Relaxed structures: Hf2ZrGeSi2N8

A uniaxial stress strained Hf2ZrGeSi2N8 along [010]. Positive strain is tensile. Indices refer to the conventional cell of the ordered crystal (C2). The atoms and the rest of the lattice relaxed, so that the only stress is the imposed one.

Hf2ZrGeSi2N8 (C2), -1% uniaxial strain along [010], relaxed in PBEsol (VASP):
{"group": "C2", "cell": {"a": 9.399, "b": 7.334, "c": 6.606, "beta": 133.15}, "sites": [["Ge", "2a", 0, 0.8302, 0], ["Hf", "4c", 0.0554, 0.2496, 0.3056], ["N", "4c", 0.0328, 0.9694, 0.7935], ["N", "4c", 0.0356, 0.5153, 0.7552], ["N", "4c", 0.2061, 0.2935, 0.1958], ["N", "4c", 0.2467, 0.2056, 0.7451], ["Si", "4c", 0.2376, 0.5011, 0.102], ["Zr", "2b", 0, 0.701, 0.5]]}

Hf2ZrGeSi2N8 (C2), +1% uniaxial strain along [010], relaxed in PBEsol (VASP):
{"group": "C2", "cell": {"a": 9.322, "b": 7.482, "c": 6.582, "beta": 133.34}, "sites": [["Ge", "2a", 0, 0.8325, 0], ["Hf", "4c", 0.0523, 0.2498, 0.3028], ["N", "4c", 0.031, 0.9719, 0.7937], ["N", "4c", 0.0343, 0.5129, 0.7532], ["N", "4c", 0.207, 0.2955, 0.1962], ["N", "4c", 0.2458, 0.2045, 0.7466], ["Si", "4c", 0.2381, 0.5008, 0.1038], ["Zr", "2b", 0, 0.6968, 0.5]]}

Hf2ZrGeSi2N8 (C2), +2% uniaxial strain along [010], relaxed in PBEsol (VASP):
{"group": "C2", "cell": {"a": 9.287, "b": 7.556, "c": 6.571, "beta": 133.43}, "sites": [["Ge", "2a", 0, 0.8337, 0], ["Hf", "4c", 0.0509, 0.2499, 0.3015], ["N", "4c", 0.0304, 0.9734, 0.7941], ["N", "4c", 0.0336, 0.5116, 0.7524], ["N", "4c", 0.2076, 0.2963, 0.1966], ["N", "4c", 0.2455, 0.204, 0.7473], ["Si", "4c", 0.2383, 0.5007, 0.1048], ["Zr", "2b", 0, 0.6944, 0.5]]}

Hf2ZrGeSi2N8 (C2), +2% uniaxial strain along [010], other dimensions held, relaxed in PBEsol (VASP):
{"group": "C2", "cell": {"a": 9.359, "b": 7.556, "c": 6.594, "beta": 133.25}, "sites": [["Ge", "2a", 0, 0.8337, 0], ["Hf", "4c", 0.0516, 0.25, 0.3017], ["N", "4c", 0.0323, 0.9739, 0.7961], ["N", "4c", 0.0363, 0.511, 0.7541], ["N", "4c", 0.2084, 0.2966, 0.199], ["N", "4c", 0.2468, 0.2035, 0.7462], ["Si", "4c", 0.2384, 0.5008, 0.105], ["Zr", "2b", 0, 0.6946, 0.5]]}
